Tetragonal U2Nb from first principles

U2Nb was built from U2Mo (I4/mmm) by replacing Mo by Nb.

We optimised the atoms and lattice with plane-wave r2SCAN in our DFT code, keeping the symmetry. For comparison we relaxed it with the hybrid HSE06 (our DFT code), PBEsol (our DFT code) and the machine-learned potential MACE-MPA-0.

Computing times, on virtual CPUs of a shared Intel Xeon server
Method | k-points | One run
r2SCAN (our DFT code) | 12×12×12 | 2 min on 1 CPU
r2SCAN (VASP) | 12×12×12 | not given
PBEsol (our DFT code) | 12×12×12 | 56 s on 1 CPU
r2SCAN+SOC (our DFT code) | 12×12×12 | 7.1 min on 1 CPU
HSE06 (our DFT code) | 10×10×10 | 3.1 min on 12 CPUs
MACE-MPA-0 | n/a | under 1 s on 1 CPU
One run is the wall time to compute the 3-atom cell from scratch, at fixed geometry with those k-points, plus any analysis of its bands, orbitals and charges, which differs between methods.

A machine-learned potential finds that this structure, once disturbed, distorts and gains at least 5 meV per atom. Spin-orbit coupling is strong in a 5f shell, and a method leaves it out unless its name or settings say otherwise. Spin-orbit coupling splits 5f bands by about 1 eV, so the gaps, masses and densities of states of a method without it are rough. The Fermi velocity is from interpolated bands, which at times puts it 10 to 20% too low. HSE06 tends to make a metal's bands too wide and its moments too large, so a GGA is often nearer to measurement. The density of states is a broadened average over interpolated bands, and can be 20% or more from the value at the Fermi level itself.

Formation energy (eV/atom): r2SCAN gives 0.147, HSE06 gives 0.141, PBEsol gives 0.147, MACE-MPA-0 gives 0.117
Volume per atom (Å³): r2SCAN gives 19.63, HSE06 gives 19.31, PBEsol gives 19.09, MACE-MPA-0 gives 19.53
Density of states at E_F (states/eV per atom): r2SCAN gives 2.15, HSE06 gives 1.54, PBEsol gives 2.27
Highest phonon at Γ (cm⁻¹): PBEsol gives 156, MACE-MPA-0 gives 159
Mean Fermi velocity (10⁵ m/s): r2SCAN gives 2.2, HSE06 gives 2.9, PBEsol gives 2.1

It has no band gap in r2SCAN, and the states at the Fermi level are mainly U f. It has none in HSE06 either.

At 0 K, PBEsol finds a vibration that is very soft or unstable. In r2SCAN it is unstable against its elements.

The crystal is tetragonal (I4/mmm). Its primitive cell in fractional coordinates:
a, b, c = 3.454, 3.454, 5.508 Å; α, β, γ = 108.27°, 108.27°, 90°
Nb 0 0 0
U 0.6828 0.6828 0.3657
U 0.3172 0.3172 0.6343